Relaxed structures: TiTaMo2Si8

The amount of Ga in TiTaMo2Si8 was varied, by putting it in place of one Si atom (next to 3 Mo, 5 Si, 1 Ta and 1 Ti) in cells of 24 and 12 atoms. In each cell the atoms and the lattice relaxed.

Ga substituting for Si (next to 3 Mo, 5 Si, 1 Ta and 1 Ti) in TiTaMo2Si8 (C222), 6.25% Ga, relaxed in r2SCAN (VASP):
24
Lattice="4.1666 -4.2866 4.6946 4.1641 4.2782 4.689 -4.1628 -4.2843 4.6934" pbc="T T T"
Si -0.779 -2.15 3.534
Mo 2.061 -2.135 3.57
Si 2.883 -4.284 4.694
Ti 0.011 -4.244 4.676
Si 1.276 0.011 4.704
Si 4.919 2.114 5.845
Si 0.802 -2.167 5.852
Si 3.369 -2.126 5.851
Mo 2.118 2.135 5.858
Si 1.242 -4.306 7.025
Ta 4.17 -4.279 7.039
Si 2.919 -0.008 7.039
Si 5.449 0.008 7.038
Si -1.28 -4.278 7.051
Ta 0.008 -0.045 7.054
Si 0.767 -6.424 8.225
Si -0.777 -2.181 8.228
Mo 2.061 -2.16 8.167
Si 4.934 -2.112 8.23
Ti 0.006 -4.298 9.387
Si 2.863 -4.29 9.382
Si 1.316 -0.021 9.38
Ga 3.433 -2.12 10.541
Mo 2.079 -6.431 10.553

Ga substituting for Si (next to 3 Mo, 5 Si, 1 Ta and 1 Ti) in TiTaMo2Si8 (C222), 6.25% Ga, relaxed in PBEsol (GPAW):
24
Lattice="4.1277 -4.2948 4.6891 4.1254 4.289 4.6857 -4.1245 -4.2927 4.6883" pbc="T T T"
Si -0.756 -2.158 3.531
Mo 2.043 -2.138 3.564
Ti 0.012 -4.255 4.671
Si 2.838 -4.291 4.689
Si 1.281 0.013 4.7
Ti 4.129 -0.011 4.69
Si 0.774 -2.172 5.845
Si 3.355 -2.128 5.844
Si 4.858 2.119 5.84
Mo 2.1 2.141 5.853
Si -1.285 -4.28 7.049
Si 1.246 -4.315 7.018
Ta 4.131 -4.288 7.031
Ta 0.009 -0.041 7.048
Si 2.875 -0.007 7.032
Si 5.415 0.01 7.031
Si 0.744 -6.435 8.219
Si -0.753 -2.182 8.223
Mo 2.043 -2.163 8.16
Si 4.874 -2.114 8.219
Si 2.818 -4.302 9.369
Si 1.321 -0.019 9.372
Mo 2.059 -6.443 10.542
Ga 3.413 -2.119 10.529

Ga substituting for Si (next to 3 Mo, 5 Si, 1 Ta and 1 Ti) in TiTaMo2Si8 (C222), 12.5% Ga, relaxed in r2SCAN (VASP):
12
Lattice="0.0014 -0.0049 4.7156 4.1589 -4.2962 0.0057 4.1541 4.2915 -0.0032" pbc="T T T"
Si 1.293 0.001 0.01
Ga 3.423 -2.124 1.164
Mo 2.108 2.141 1.174
Si 4.931 2.123 1.162
Si 5.419 -0.012 2.347
Si 2.889 0.001 2.373
Ta 4.166 4.257 2.374
Mo 6.181 2.136 3.534
Si 4.905 -2.134 3.555
Si 3.375 2.121 3.553
Ti 4.171 0.026 4.698
Si 7.021 -0.008 4.714

Ga substituting for Si (next to 3 Mo, 5 Si, 1 Ta and 1 Ti) in TiTaMo2Si8 (C222), 12.5% Ga, relaxed in PBEsol (GPAW):
12
Lattice="0.0006 -0.0026 4.7111 4.1252 -4.3046 0.003 4.1199 4.2994 -0.0018" pbc="T T T"
Si 1.301 0 0.01
Ga 3.407 -2.124 1.161
Mo 2.091 2.146 1.173
Si 4.871 2.126 1.161
Si 5.393 -0.012 2.343
Si 2.848 0.007 2.375
Ta 4.131 4.266 2.372
Si 4.852 -2.136 3.549
Mo 6.132 2.141 3.531
Si 3.363 2.126 3.551
Ti 4.137 0.027 4.693
Si 6.944 -0.011 4.705
